Relaxed structures: RbCl

In RbCl, every Rb atom was replaced by Li, K or Cs. Each began in the structure of RbCl, and the atoms and the lattice relaxed within its symmetry.

RbCl (Fm-3m), relaxed in PBEsol+D3(BJ) (GPAW):
{"group": "Fm-3m", "cell": {"a": 6.419}, "sites": [["Cl", "4b", 0, 0, 0.5], ["Rb", "4a", 0, 0, 0]]}

LiCl (Fm-3m), relaxed in PBEsol+D3(BJ) (GPAW):
{"group": "Fm-3m", "cell": {"a": 4.99}, "sites": [["Cl", "4b", 0, 0, 0.5], ["Li", "4a", 0, 0, 0]]}

KCl (Fm-3m), relaxed in PBEsol+D3(BJ) (GPAW):
{"group": "Fm-3m", "cell": {"a": 6.105}, "sites": [["Cl", "4b", 0, 0, 0.5], ["K", "4a", 0, 0, 0]]}

CsCl (Fm-3m), relaxed in PBEsol+D3(BJ) (GPAW):
{"group": "Fm-3m", "cell": {"a": 6.776}, "sites": [["Cl", "4b", 0, 0, 0.5], ["Cs", "4a", 0, 0, 0]]}

CsCl (Fm-3m), held on the lattice of RbCl, relaxed in r2SCAN (VASP):
{"group": "Fm-3m", "cell": {"a": 6.614}, "sites": [["Cl", "4b", 0, 0, 0.5], ["Cs", "4a", 0, 0, 0]]}

CsCl (Fm-3m), held on the lattice of RbCl, relaxed in PBEsol+D3(BJ) (GPAW):
{"group": "Fm-3m", "cell": {"a": 6.419}, "sites": [["Cl", "4b", 0, 0, 0.5], ["Cs", "4a", 0, 0, 0]]}
